Relaxed structures: F

In pure F, every F atom was replaced by Br or I. Each began in the structure of F, and the atoms and the lattice relaxed within its symmetry.

F (Cmce), relaxed in LDA (VASP):
{"group": "Cmce", "cell": {"a": 4.803, "b": 2.982, "c": 6.039}, "sites": [["F", "8f", 0, 0.1083, 0.6049]]}

F (Cmce), relaxed in vdW-DF-cx (SIESTA) (doubtful: it relaxed to a cell whose proportions differ from the given one's by over 8%):
{"group": "Cmce", "cell": {"a": 5.118, "b": 3.52, "c": 6.424}, "sites": [["F", "8f", 0, 0.0999, 0.5969]]}

Br (Cmce), unstable to distortion according to a learned potential, relaxed in vdW-DF-cx (SIESTA):
{"group": "Cmce", "cell": {"a": 6.68, "b": 4.106, "c": 8.54}, "sites": [["Br", "8f", 0, 0.1617, 0.6208]]}

I (Cmce), unstable to distortion according to a learned potential, relaxed in LDA (VASP):
{"group": "Cmce", "cell": {"a": 7.18, "b": 4.278, "c": 9.654}, "sites": [["I", "8f", 0, 0.1745, 0.6232]]}

I (Cmce), unstable to distortion according to a learned potential, relaxed in vdW-DF-cx (SIESTA):
{"group": "Cmce", "cell": {"a": 7.142, "b": 4.442, "c": 9.767}, "sites": [["I", "8f", 0, 0.1782, 0.6238]]}
